Relaxed structures: K2ClBr

Biaxial strain was applied to K2ClBr in the (0001) plane. Positive strain is tensile. Indices refer to the conventional cell of the ordered crystal (R-3m). On the cubic axes of the simpler crystal in which Cl and Br aren't told apart, (0001) is of the type {111}. The atoms and the rest of the lattice relaxed, so that the only stress is the imposed one.

K2ClBr (R-3m), +0.75% biaxial strain in the (0001) plane, relaxed in PBEsol (GPAW):
{"group": "R-3m", "cell": {"a": 4.537, "c": 21.938}, "sites": [["Br", "3a", 0, 0, 0], ["Cl", "3b", 0, 0, 0.5], ["K", "6c", 0, 0, 0.246]]}

K2ClBr (R-3m), +1.5% biaxial strain in the (0001) plane, relaxed in PBEsol (GPAW):
{"group": "R-3m", "cell": {"a": 4.571, "c": 21.753}, "sites": [["Br", "3a", 0, 0, 0], ["Cl", "3b", 0, 0, 0.5], ["K", "6c", 0, 0, 0.2459]]}

K2ClBr (R-3m), +2.25% biaxial strain in the (0001) plane, relaxed in PBEsol (GPAW):
{"group": "R-3m", "cell": {"a": 4.605, "c": 21.564}, "sites": [["Br", "3a", 0, 0, 0], ["Cl", "3b", 0, 0, 0.5], ["K", "6c", 0, 0, 0.2459]]}

K2ClBr (R-3m), +2.25% biaxial strain in the (0001) plane, other dimensions held, relaxed in PBEsol (GPAW):
{"group": "R-3m", "cell": {"a": 4.605, "c": 22.121}, "sites": [["Br", "3a", 0, 0, 0], ["Cl", "3b", 0, 0, 0.5], ["K", "6c", 0, 0, 0.2461]]}
